Relaxed structures: InGa3O6

One point defect at a time was put into InGa3O6: O vacancy (site 4 of 6); Ga vacancy (site 1 of 3). The perfect cell has 30 atoms. Its lattice was held, and the atoms relaxed.

A neutral O vacancy (site 4 of 6) in InGa3O6 (Cm), 30-atom cell, relaxed in PBE (VASP):
29
Lattice="-1.4788 3.164 5.9666 -4.7954 1.582 -5.8966 -6.2743 -4.746 0.07" pbc="T T T"
O -5.176 0.014 -4.422
Ga -9.56 -1.586 -3.981
O -9.549 -0.1 -2.551
O -9.555 -3.077 -2.542
O -5.996 -0.024 -1.668
Ga -7.863 -3.258 -1.598
Ga -7.86 0.094 -1.591
O -5.96 3.185 -1.581
In -4.817 1.571 -1.175
In -4.791 -1.584 -1.144
In -11.037 0.011 -1.081
O -1.979 -0.047 -0.591
O -8.237 1.642 -0.57
O -8.167 -1.581 -0.53
O -4.343 -1.598 0.837
O -4.306 1.583 0.786
O -10.58 0.02 0.905
Ga -1.454 -0.041 1.263
Ga -7.712 -1.558 1.355
O -6.709 -3.177 1.535
O -6.666 -0.001 1.533
Ga -7.918 1.604 1.46
Ga -4.706 0.02 1.901
Ga -4.706 3.15 1.905
O -2.815 0.024 2.597
O -9.088 -1.602 2.691
O -4.866 1.59 3.309
Ga -3.027 1.563 4.05
O -7.473 0 4.348

A neutral Ga vacancy (site 1 of 3) in InGa3O6 (Cm), 30-atom cell, spin-polarized, relaxed in PBE (VASP):
29
Lattice="-1.4788 3.164 5.9666 -4.7954 1.582 -5.8966 -6.2743 -4.746 0.07" pbc="T T T"
O -5.235 0.068 -4.453
O -7.348 -1.56 -3.208
O -3.366 1.41 -2.671
O -9.662 0.208 -2.587
Ga -7.814 -3.063 -2.072
Ga -7.823 0.028 -1.97
O -6.001 -0.005 -1.398
O -5.902 3.171 -1.441
In -4.829 -1.636 -1.065
In -4.686 1.552 -1.123
O -6.12 -3.256 -1.024
In -10.924 -0.012 -0.996
O -8.318 -1.567 -0.753
O -2.157 -0.158 -0.566
O -8.241 1.589 -0.578
O -3.92 -1.229 0.728
O -10.025 -0.486 0.818
O -4.377 1.577 0.899
Ga -8.07 -1.432 1.163
Ga -1.59 -0.013 1.224
Ga -7.716 1.623 1.223
O -7.029 -3.058 1.336
O -6.806 -0.026 1.519
Ga -4.817 0.015 1.979
Ga -4.792 3.122 2.024
O -2.733 0.064 2.718
O -8.994 -1.612 2.876
O -4.931 1.554 3.35
Ga -3.002 1.55 4.122
